Monoclinic Ba2YFe3O7 from first principles

The starting structure is that of YBa2Cu3O7 (Pmmm), with Cu replaced by Fe.

VASP relaxed the atoms and the lattice in PBE+U, with PBE PAW potentials (O, Fe_pv, Y_sv, Ba_sv_GW), a 520 eV cutoff, Gaussian smearing of 0.05 eV, U = 5.3 eV on Fe d and 4×4×4 k-points along the computed cell's own vectors. The spins are collinear and spin–orbit coupling is left out, so no moment has an orbital part. An atom's moment is the part within a sphere round it, so the atoms' moments needn't add up to the cell's. In a test, such moments on V to Ni lay typically 0.2 to 0.4 μB from measured ordered moments. In a test, a search of spin orders like the one below ended with antiparallel spins for three in four known antiferromagnets, and with parallel ones for seven in eight ferromagnets.

Computing times, on virtual CPUs of a shared Intel Xeon server
Method | k-points | Work | Runs | Total CPU time
PBE+U (VASP) | 4×4×4 | 1 cell of 26 atoms, relaxed | 25 | 72 h
A total includes any relaxation, mostly from another method's geometry, and further runs for band edges, spin states, other properties or references, whose cells and meshes can differ.

The PBE+U formation energy is against the pure elements, each relaxed by the same method but with no U on Fe. It includes the fitted corrections of Wang et al. (2021) that the Materials Project uses: −0.687 eV for each O and −2.256 eV for each Fe. In a test on known compounds, such values lay typically 0.05 eV per atom from measured enthalpies, and over 0.18 in one case of ten. It doesn't show whether the crystal is stable against other compounds.

Net spin moment of the 26-atom cell: PBE+U gives 2.00 μB
Formation energy: PBE+U gives −2.505 eV/atom
Volume: PBE+U gives 14.33 Å³ per atom

In PBE+U the state given has antiparallel spins that don't cancel, and a gap at the computed k-points. Its spins started with sizes of 5 μB on Fe. The cell was doubled to hold this order. The crystal was first relaxed from a start with parallel spins, and two other patterns of signs were then tried at that geometry. The lower lay 31 meV per atom of Fe below the first state, so it was relaxed in its turn and was taken further. The first had parallel spins, with a net moment of 26.00 μB for this cell. An order that wasn't tried may lie lower. While the symmetry was kept, the lowest of these states had partly filled d levels and no gap. So it was relaxed again with no symmetry, which lets the d orbitals fill otherwise. That lowered it by 39 meV per atom, and gave the structure and values here. The orders weren't compared again. Any distortions of under 0.02 Å were then averaged out. The crystal started in the space group Pmmm and ended in C2/m. That change may belong to this one state at 0 K, and need not be seen in a sample.

The crystal is monoclinic (C2/m). Its 26-atom cell in POSCAR format:
Ba2YFe3O7
1.0
-3.8506 -4.1025 0
-3.8505 4.1024 0
-3.8506 0 -11.796
O Fe Y Ba
14 6 2 4
Direct
0.7562 0.2379 0.0006
0.0801 0.0369 0.3816
0.92 0.9622 0.6195
0.0276 0.5532 0.3787
0.9725 0.4459 0.6224
0.4171 0.4167 0.1664
0.0882 0.0878 0.8242
0.2438 0.7612 0.0006
0.5389 0.5811 0.3816
0.4611 0.418 0.6195
0.5943 0.0678 0.3787
0.4057 0.9313 0.6224
0.9118 0.9113 0.177
0.5829 0.5824 0.8348
0.3277 0.3272 0.3452
0.1703 0.1698 0.66
0 0.9995 0.0006
0.8298 0.8293 0.3411
0.6724 0.6719 0.6559
0.5 0.4995 0.0006
0.7487 0.2482 0.5033
0.2514 0.7509 0.4978
0.91 0.4095 0.1807
0.5894 0.0889 0.8219
0.4107 0.9102 0.1793
0.0901 0.5896 0.8204

Spin moments in μB, in the same order of atoms:
PBE+U: 0.01 0.06 0.06 0.08 0.08 0.03 0.09 0.01 0.06 0.06 0.08 0.08 0.09 0.03 −3.62 4.16 −3.65 4.16 −3.62 3.69 0.01 0.01 0.00 0.00 0.00 0.00